Orthorhombic TaCu5 from first principles

This crystal was built from TaRh5 (Cmmm) by replacing Rh by Cu.

Structure relaxed by r2SCAN in our DFT code. Also run on that structure: optB88-vdW (VASP). Relaxed separately: PBEsol (our DFT code).

Computing times, on virtual CPUs of a shared AMD EPYC server
Method | k-points | One run
r2SCAN (our DFT code) | 10×10×9 | 66 s on 1 CPU
PBEsol (our DFT code) | 10×10×9 | 48 s on 1 CPU
optB88-vdW (VASP) | 10×10×9 | not given
r2SCAN+rVV10 (our DFT code) | 10×10×9 | 39 s on 1 CPU
One run is the wall time to compute the 6-atom cell from scratch, at fixed geometry with those k-points, plus any analysis of its bands, orbitals and charges, which differs between methods.

The density of states is a broadened average over interpolated bands, and can be 20% or more from the value at the Fermi level itself.

Formation energy (eV/atom): r2SCAN gives 0.164, PBEsol gives 0.154
Volume per atom (Å³): r2SCAN gives 12.72, PBEsol gives 12.56
Bulk modulus (GPa): PBEsol gives 177
Density of states at E_F (states/eV per atom): r2SCAN gives 0.55, PBEsol gives 0.62, optB88-vdW gives 0.62
Shear modulus (GPa): PBEsol gives 50
Debye temperature from elasticity (K): PBEsol gives 309
Highest phonon at Γ (cm⁻¹): r2SCAN gives 224, PBEsol gives 228

It has no band gap in r2SCAN, and the states at the Fermi level are mainly Ta d and Cu d. The machine-learned potential MACE-MPA-0 has no result, as it relaxes the crystal to another structure.

At 0 K, r2SCAN finds no imaginary vibration at the zone centre. In r2SCAN it is unstable against its elements.

{"space_group": "Cmmm (No. 65)", "abc_angstrom": [3.947, 11.063, 3.495], "angles": [90, 90, 90], "sites": [["Cu", "2c", 0, 0.5, 0.5], ["Cu", "4i", 0, 0.3323, 0], ["Cu", "4j", 0, 0.1739, 0.5], ["Ta", "2a", 0, 0, 0]]}